Relaxed structures: Zn6SSe4Te

In Zn6SSe4Te, every Zn atom was replaced by Mg, Mn or Cd. Each began in the structure of Zn6SSe4Te, and the atoms and the lattice relaxed within its symmetry.

Zn6SSe4Te (P3m1), relaxed in PBEsol (VASP):
{"group": "P3m1", "cell": {"a": 4.002, "c": 19.724}, "sites": [["S", "1a", 0, 0, 0.9625], ["Se", "1a", 0, 0, 0.2859], ["Se", "1c", "2/3", "1/3", 0.1206], ["Se", "1c", "2/3", "1/3", 0.4512], ["Se", "1c", "2/3", "1/3", 0.8028], ["Te", "1a", 0, 0, 0.6253], ["Zn", "1a", 0, 0, 0.1618], ["Zn", "1a", 0, 0, 0.4925], ["Zn", "1a", 0, 0, 0.8444], ["Zn", "1c", "2/3", "1/3", 0.3271], ["Zn", "1c", "2/3", "1/3", 0.6797], ["Zn", "1c", "2/3", "1/3", 0.9962]]}

Mg6SSe4Te (P3m1), relaxed in PBEsol (VASP):
{"group": "P3m1", "cell": {"a": 4.243, "c": 20.475}, "sites": [["Mg", "1a", 0, 0, 0.1596], ["Mg", "1a", 0, 0, 0.4887], ["Mg", "1a", 0, 0, 0.8463], ["Mg", "1c", "2/3", "1/3", 0.3243], ["Mg", "1c", "2/3", "1/3", 0.6814], ["Mg", "1c", "2/3", "1/3", 0.9951], ["S", "1a", 0, 0, 0.9654], ["Se", "1a", 0, 0, 0.2855], ["Se", "1c", "2/3", "1/3", 0.1209], ["Se", "1c", "2/3", "1/3", 0.4502], ["Se", "1c", "2/3", "1/3", 0.8073], ["Te", "1a", 0, 0, 0.6252]]}

Mn6SSe4Te (P3m1), spin-polarized, relaxed in PBEsol (VASP):
{"group": "P3m1", "cell": {"a": 4.135, "c": 20.213}, "sites": [["Mn", "1a", 0, 0, 0.1594], ["Mn", "1a", 0, 0, 0.4899], ["Mn", "1a", 0, 0, 0.8473], ["Mn", "1c", "2/3", "1/3", 0.3248], ["Mn", "1c", "2/3", "1/3", 0.6834], ["Mn", "1c", "2/3", "1/3", 0.9935], ["S", "1a", 0, 0, 0.9655], ["Se", "1a", 0, 0, 0.2849], ["Se", "1c", "2/3", "1/3", 0.1199], ["Se", "1c", "2/3", "1/3", 0.4502], ["Se", "1c", "2/3", "1/3", 0.8065], ["Te", "1a", 0, 0, 0.6248]]}

Cd6SSe4Te (P3m1), relaxed in PBEsol (VASP):
{"group": "P3m1", "cell": {"a": 4.327, "c": 21.212}, "sites": [["Cd", "1a", 0, 0, 0.1614], ["Cd", "1a", 0, 0, 0.4923], ["Cd", "1a", 0, 0, 0.8441], ["Cd", "1c", "2/3", "1/3", 0.3267], ["Cd", "1c", "2/3", "1/3", 0.6793], ["Cd", "1c", "2/3", "1/3", 0.996], ["S", "1a", 0, 0, 0.9635], ["Se", "1a", 0, 0, 0.2861], ["Se", "1c", "2/3", "1/3", 0.1209], ["Se", "1c", "2/3", "1/3", 0.4515], ["Se", "1c", "2/3", "1/3", 0.8032], ["Te", "1a", 0, 0, 0.6249]]}

Mn6SSe4Te (P3m1), held on the lattice of Zn6SSe4Te, spin-polarized, relaxed in PBEsol (VASP):
{"group": "P3m1", "cell": {"a": 4.002, "c": 19.726}, "sites": [["Mn", "1a", 0, 0, 0.1593], ["Mn", "1a", 0, 0, 0.4903], ["Mn", "1a", 0, 0, 0.8487], ["Mn", "1c", "2/3", "1/3", 0.3251], ["Mn", "1c", "2/3", "1/3", 0.6849], ["Mn", "1c", "2/3", "1/3", 0.9918], ["S", "1a", 0, 0, 0.9667], ["Se", "1a", 0, 0, 0.284], ["Se", "1c", "2/3", "1/3", 0.1185], ["Se", "1c", "2/3", "1/3", 0.4495], ["Se", "1c", "2/3", "1/3", 0.8074], ["Te", "1a", 0, 0, 0.6238]]}
